Crystal record: Ag2HgSnS4 (I-42m)

This crystal was modelled from Cu2HgSnS4 (I-42m) by replacing Cu by Ag.

Structure relaxed by PBEsol in the program VASP. Relaxed separately: the machine-learned potential PET-OMAD-S.

Computing times, on virtual CPUs of a shared server
Method | k-points | One run
PBEsol (VASP) | 7×7×7 | 2.5 min on 2 CPUs
PET-OMAD-S | n/a | under 1 s on 1 CPU
One run is the wall time to compute the 8-atom cell from scratch, at fixed geometry with those k-points, plus any analysis of its bands, orbitals and charges, which differs between methods.

The formation energy's elemental references include the S8 molecule. The melting point is where the perfect crystal, in this structure, and a melt of its own composition have equal Gibbs energies. A real crystal reaches it only if it doesn't first decompose, sublime, disorder or change structure. It comes from thermodynamic integration with the machine-learned potential PET-OMAD-S, corrected to DFT on hot snapshots of about 30 atoms, which have their own k-meshes and smearing. Its numerical error is about 3%. In our tests, which may include these crystals, PBEsol's values were 5 to 23% below the measured ones for 14 salts and semiconductors, a third below for 3 antimonides, and between 19% below and 14% above for 11 metals.

Property | PBEsol | PET-OMAD-S
Formation energy (eV/atom) | −0.238 | −0.242
Volume per atom (Å³) | 23.93 | 23.92
Melting point (K) | 764 | n/a
Bulk modulus (GPa) | n/a | 59

It has no band gap in PBEsol.

At 0 K, PET-OMAD-S finds no imaginary vibration in a supercell of 64 atoms.

Tetragonal, I-42m (No. 121), with a = 5.727 Å, c = 11.674 Å
S 8i (0.240, 0.240, 0.3744)
Ag 4d (0, 1/2, 1/4)
Sn 2b (0, 0, 1/2)
Hg 2a (0, 0, 0)

Ag has 4 S at 2.49 Å; Sn has 4 S at 2.43 Å; Hg has 4 S at 2.57 Å.